Relaxed structures: Y2NiAs2

In Y2NiAs2, one Y atom in 12 was replaced by Sc or Er. All runs used one cell of 30 atoms, in which the atoms and the lattice relaxed.

Y2NiAs2 (P63/mmc), relaxed in PBEsol:
{"group": "P6_3/mmc", "cell": {"a": 4.045, "c": 14.117}, "sites": [["As", "2a", 0, 0, 0], ["As", "2d", "1/3", "2/3", 0.75], ["Ni", "2b", 0, 0, 0.25], ["Y", "4f", "1/3", "2/3", 0.1169]]}

Sc substituting for Y in Y2NiAs2 (P63/mmc), 1 in 12, relaxed in PBEsol:
{"group": "P31m", "cell": {"a": 7.015, "c": 13.881}, "sites": [["As", "1a", 0, 0, 0.2535], ["As", "2b", "1/3", "2/3", 0.2532], ["As", "3c", 0, 0.3333, 0.7516], ["As", "3c", 0, 0.6666, 0.0002], ["As", "3c", 0, 0.677, 0.5082], ["Ni", "3c", 0, 0.6669, 0.255], ["Ni", "3c", 0, 0.6703, 0.7278], ["Sc", "1a", 0, 0, 0.6207], ["Y", "1a", 0, 0, 0.8796], ["Y", "2b", "1/3", "2/3", 0.6169], ["Y", "2b", "1/3", "2/3", 0.8803], ["Y", "3c", 0, 0.3331, 0.1176], ["Y", "3c", 0, 0.3363, 0.3881]]}

Er substituting for Y in Y2NiAs2 (P63/mmc), 1 in 12, spin-polarized, relaxed in PBEsol:
{"group": "P31m", "cell": {"a": 7.01, "c": 14.11}, "sites": [["As", "1a", 0, 0, 0.2501], ["As", "2b", "1/3", "2/3", 0.2499], ["As", "3c", 0, 0.3329, 0.7498], ["As", "3c", 0, 0.6666, 0.5], ["As", "3c", 0, 0.6668, 0], ["Er", "1a", 0, 0, 0.6175], ["Ni", "3c", 0, 0.666, 0.7503], ["Ni", "3c", 0, 0.6666, 0.2501], ["Y", "1a", 0, 0, 0.8826], ["Y", "2b", "1/3", "2/3", 0.6165], ["Y", "2b", "1/3", "2/3", 0.8829], ["Y", "3c", 0, 0.3332, 0.3833], ["Y", "3c", 0, 0.3334, 0.1168]]}
